Relaxed structures: Cs2SiF6

In Cs2SiF6, every Cs atom was replaced by Rb or Tl. Each began in the structure of Cs2SiF6, and the atoms and the lattice relaxed within its symmetry.

Cs2SiF6 (Fm-3m), relaxed in HSE06 (VASP):
{"group": "Fm-3m", "cell": {"a": 8.991}, "sites": [["Cs", "8c", 0.25, 0.25, 0.25], ["F", "24e", 0, 0, 0.1892], ["Si", "4a", 0, 0, 0]]}

Cs2SiF6 (Fm-3m), relaxed in LDA (GPAW):
{"group": "Fm-3m", "cell": {"a": 8.577}, "sites": [["Cs", "8c", 0.25, 0.25, 0.25], ["F", "24e", 0, 0, 0.1987], ["Si", "4a", 0, 0, 0]]}

Cs2SiF6 (Fm-3m), relaxed in WC (SIESTA):
{"group": "Fm-3m", "cell": {"a": 8.638}, "sites": [["Cs", "8c", 0.25, 0.25, 0.25], ["F", "24e", 0, 0, 0.1995], ["Si", "4a", 0, 0, 0]]}

Rb2SiF6 (Fm-3m), relaxed in HSE06 (VASP):
{"group": "Fm-3m", "cell": {"a": 8.53}, "sites": [["F", "24e", 0, 0, 0.1992], ["Rb", "8c", 0.25, 0.25, 0.25], ["Si", "4a", 0, 0, 0]]}

Rb2SiF6 (Fm-3m), relaxed in LDA (GPAW):
{"group": "Fm-3m", "cell": {"a": 8.13}, "sites": [["F", "24e", 0, 0, 0.2093], ["Rb", "8c", 0.25, 0.25, 0.25], ["Si", "4a", 0, 0, 0]]}

Rb2SiF6 (Fm-3m), relaxed in WC (SIESTA):
{"group": "Fm-3m", "cell": {"a": 8.226}, "sites": [["F", "24e", 0, 0, 0.2092], ["Rb", "8c", 0.25, 0.25, 0.25], ["Si", "4a", 0, 0, 0]]}

Tl2SiF6 (Fm-3m), relaxed in HSE06 (VASP):
{"group": "Fm-3m", "cell": {"a": 8.626}, "sites": [["F", "24e", 0, 0, 0.1971], ["Si", "4a", 0, 0, 0], ["Tl", "8c", 0.25, 0.25, 0.25]]}

Tl2SiF6 (Fm-3m), relaxed in LDA (GPAW):
{"group": "Fm-3m", "cell": {"a": 8.165}, "sites": [["F", "24e", 0, 0, 0.2087], ["Si", "4a", 0, 0, 0], ["Tl", "8c", 0.25, 0.25, 0.25]]}

Tl2SiF6 (Fm-3m), relaxed in WC (SIESTA):
{"group": "Fm-3m", "cell": {"a": 8.294}, "sites": [["F", "24e", 0, 0, 0.2077], ["Si", "4a", 0, 0, 0], ["Tl", "8c", 0.25, 0.25, 0.25]]}

Tl2SiF6 (Fm-3m), held on the lattice of Cs2SiF6, relaxed in HSE06 (VASP):
{"group": "Fm-3m", "cell": {"a": 8.995}, "sites": [["F", "24e", 0, 0, 0.1894], ["Si", "4a", 0, 0, 0], ["Tl", "8c", 0.25, 0.25, 0.25]]}

Tl2SiF6 (Fm-3m), held on the lattice of Cs2SiF6, relaxed in PBEsol (VASP):
{"group": "Fm-3m", "cell": {"a": 8.826}, "sites": [["F", "24e", 0, 0, 0.1945], ["Si", "4a", 0, 0, 0], ["Tl", "8c", 0.25, 0.25, 0.25]]}

Tl2SiF6 (Fm-3m), held on the lattice of Cs2SiF6, relaxed in r2SCAN (VASP):
{"group": "Fm-3m", "cell": {"a": 8.866}, "sites": [["F", "24e", 0, 0, 0.1926], ["Si", "4a", 0, 0, 0], ["Tl", "8c", 0.25, 0.25, 0.25]]}

Tl2SiF6 (Fm-3m), held on the lattice of Cs2SiF6, relaxed in LDA (GPAW):
{"group": "Fm-3m", "cell": {"a": 8.577}, "sites": [["F", "24e", 0, 0, 0.1992], ["Si", "4a", 0, 0, 0], ["Tl", "8c", 0.25, 0.25, 0.25]]}

Tl2SiF6 (Fm-3m), held on the lattice of Cs2SiF6, relaxed in WC (SIESTA):
{"group": "Fm-3m", "cell": {"a": 8.638}, "sites": [["F", "24e", 0, 0, 0.2001], ["Si", "4a", 0, 0, 0], ["Tl", "8c", 0.25, 0.25, 0.25]]}
